Relaxed structures: Sn3Pb5

In Sn3Pb5, every Pb atom was replaced by C, Si or Ge. Each began in the structure of Sn3Pb5, and the atoms and the lattice relaxed within its symmetry.

Sn3Pb5 (P-43m), relaxed in vdW-DF-cx (VASP):
{"group": "P-43m", "cell": {"a": 6.79}, "sites": [["Pb", "1b", 0.5, 0.5, 0.5], ["Pb", "4e", 0.2472, 0.2472, 0.7528], ["Sn", "3d", 0, 0, 0.5]]}

Sn3Pb5 (P-43m), relaxed in SCAN (GPAW):
{"group": "P-43m", "cell": {"a": 6.736}, "sites": [["Pb", "1b", 0.5, 0.5, 0.5], ["Pb", "4e", 0.2468, 0.2468, 0.7532], ["Sn", "3d", 0, 0, 0.5]]}

Sn3Pb5 (P-43m), relaxed in MS1 (VASP):
{"group": "P-43m", "cell": {"a": 6.775}, "sites": [["Pb", "1b", 0.5, 0.5, 0.5], ["Pb", "4e", 0.2468, 0.2468, 0.7532], ["Sn", "3d", 0, 0, 0.5]]}

Sn3Pb5 (P-43m), relaxed in LDA (CP2K):
{"group": "P-43m", "cell": {"a": 6.578}, "sites": [["Pb", "1b", 0.5, 0.5, 0.5], ["Pb", "4e", 0.2479, 0.2479, 0.7521], ["Sn", "3d", 0, 0, 0.5]]}

Sn3C5 (P-43m), relaxed in vdW-DF-cx (VASP):
{"group": "P-43m", "cell": {"a": 4.708}, "sites": [["C", "1b", 0.5, 0.5, 0.5], ["C", "4e", 0.2986, 0.2986, 0.7014], ["Sn", "3d", 0, 0, 0.5]]}

Sn3C5 (P-43m), relaxed in SCAN (GPAW):
{"group": "P-43m", "cell": {"a": 4.688}, "sites": [["C", "1b", 0.5, 0.5, 0.5], ["C", "4e", 0.2953, 0.2953, 0.7047], ["Sn", "3d", 0, 0, 0.5]]}

Sn3C5 (P-43m), relaxed in MS1 (VASP):
{"group": "P-43m", "cell": {"a": 4.699}, "sites": [["C", "1b", 0.5, 0.5, 0.5], ["C", "4e", 0.2969, 0.2969, 0.7031], ["Sn", "3d", 0, 0, 0.5]]}

Sn3C5 (P-43m), relaxed in HSE06 (our DFT code):
{"group": "P-43m", "cell": {"a": 4.672}, "sites": [["C", "1b", 0.5, 0.5, 0.5], ["C", "4e", 0.2944, 0.2944, 0.7056], ["Sn", "3d", 0, 0, 0.5]]}

Sn3C5 (P-43m), relaxed in LDA (CP2K):
{"group": "P-43m", "cell": {"a": 4.62}, "sites": [["C", "1b", 0.5, 0.5, 0.5], ["C", "4e", 0.294, 0.294, 0.706], ["Sn", "3d", 0, 0, 0.5]]}

Sn3Si5 (P-43m), relaxed in vdW-DF-cx (VASP):
{"group": "P-43m", "cell": {"a": 5.876}, "sites": [["Si", "1b", 0.5, 0.5, 0.5], ["Si", "4e", 0.2635, 0.2635, 0.7365], ["Sn", "3d", 0, 0, 0.5]]}

Sn3Si5 (P-43m), relaxed in SCAN (GPAW):
{"group": "P-43m", "cell": {"a": 5.85}, "sites": [["Si", "1b", 0.5, 0.5, 0.5], ["Si", "4e", 0.2629, 0.2629, 0.7371], ["Sn", "3d", 0, 0, 0.5]]}

Sn3Si5 (P-43m), relaxed in MS1 (VASP):
{"group": "P-43m", "cell": {"a": 5.878}, "sites": [["Si", "1b", 0.5, 0.5, 0.5], ["Si", "4e", 0.2632, 0.2632, 0.7368], ["Sn", "3d", 0, 0, 0.5]]}

Sn3Si5 (P-43m), relaxed in HSE06 (our DFT code):
{"group": "P-43m", "cell": {"a": 5.86}, "sites": [["Si", "1b", 0.5, 0.5, 0.5], ["Si", "4e", 0.2628, 0.2628, 0.7372], ["Sn", "3d", 0, 0, 0.5]]}

Sn3Si5 (P-43m), relaxed in LDA (CP2K):
{"group": "P-43m", "cell": {"a": 5.779}, "sites": [["Si", "1b", 0.5, 0.5, 0.5], ["Si", "4e", 0.262, 0.262, 0.738], ["Sn", "3d", 0, 0, 0.5]]}

Sn3Ge5 (P-43m), relaxed in vdW-DF-cx (VASP):
{"group": "P-43m", "cell": {"a": 6.057}, "sites": [["Ge", "1b", 0.5, 0.5, 0.5], ["Ge", "4e", 0.2587, 0.2587, 0.7412], ["Sn", "3d", 0, 0, 0.5]]}

Sn3Ge5 (P-43m), relaxed in MS1 (VASP):
{"group": "P-43m", "cell": {"a": 6.022}, "sites": [["Ge", "1b", 0.5, 0.5, 0.5], ["Ge", "4e", 0.2576, 0.2576, 0.7424], ["Sn", "3d", 0, 0, 0.5]]}
